Relaxed structures: PbAsO3

Hydrostatic pressure was applied to PbAsO3. The atoms and the lattice relaxed at each pressure.

PbAsO3 (Fm-3m), at 2 GPa, relaxed in PBEsol (VASP):
{"group": "Fm-3m", "cell": {"a": 7.879}, "sites": [["As", "4a", 0, 0, 0], ["As", "4b", 0, 0, 0.5], ["O", "24e", 0, 0, 0.2374], ["Pb", "8c", 0.25, 0.25, 0.25]]}

PbAsO3 (Fm-3m), at 4 GPa, relaxed in PBEsol (VASP):
{"group": "Fm-3m", "cell": {"a": 7.849}, "sites": [["As", "4a", 0, 0, 0], ["As", "4b", 0, 0, 0.5], ["O", "24e", 0, 0, 0.2375], ["Pb", "8c", 0.25, 0.25, 0.25]]}

PbAsO3 (Fm-3m), at 8 GPa, relaxed in PBEsol (VASP):
{"group": "Fm-3m", "cell": {"a": 7.794}, "sites": [["As", "4a", 0, 0, 0], ["As", "4b", 0, 0, 0.5], ["O", "24e", 0, 0, 0.2379], ["Pb", "8c", 0.25, 0.25, 0.25]]}
